Crystal record: Y3ErNi4Sb4 (P-43m)

This crystal was modelled from LuNiSb (F-43m) by replacing Lu by Er, then replacing 75% of the Er by Y in an ordered pattern.

The geometry is from PBEsol (VASP, 500 eV cutoff) under symmetry constraints. Values from the machine-learned potential PET-OMat-S follow a separate relaxation.

Computing times, on virtual CPUs of a shared server
Method | k-points | One run
PBEsol (VASP) | 5×5×5 | 3.1 min on 12 CPUs
r2SCAN (VASP) | 5×5×5 | 51 min on 4 CPUs
PET-OMat-S | n/a | under 1 s on 1 CPU
One run is the wall time to compute the 12-atom cell from scratch, at fixed geometry with those k-points, plus any analysis of its bands, orbitals and charges, which differs between methods.

The density of states is a broadened average over interpolated bands, and can be 20% or more from the value at the Fermi level itself. PBEsol: Without U the 4f levels lie too near the Fermi level. The spins were started parallel, and another order may lie lower.

data_Y3ErNi4Sb4
_symmetry_space_group_name_H-M 'P-43m'
_symmetry_Int_Tables_number 215
_cell_length_a 6.27
_cell_length_b 6.27
_cell_length_c 6.27
_cell_angle_alpha 90
_cell_angle_beta 90
_cell_angle_gamma 90
loop_
_atom_site_label
_atom_site_fract_x
_atom_site_fract_y
_atom_site_fract_z
Ni1 0.2501 0.2501 0.2501
Sb1 0 0 0.5
Sb2 0.5 0.5 0.5
Y1 0 0.5 0.5
Er1 0 0 0

Property | PBEsol | PET-OMat-S
Formation energy (eV/atom) | −0.927 | −0.903
Spin moment per atom (μB) | 0.23 | n/a
Volume per atom (Å³) | 20.54 | 21.27
Bulk modulus (GPa) | n/a | 92
Density of states within 0.4 eV of E_F (states/eV per atom) | 0.66 | n/a

It has no band gap in PBEsol, and the states at the Fermi level are mainly Er f.

At 0 K, PET-OMat-S finds no imaginary vibration at the zone centre.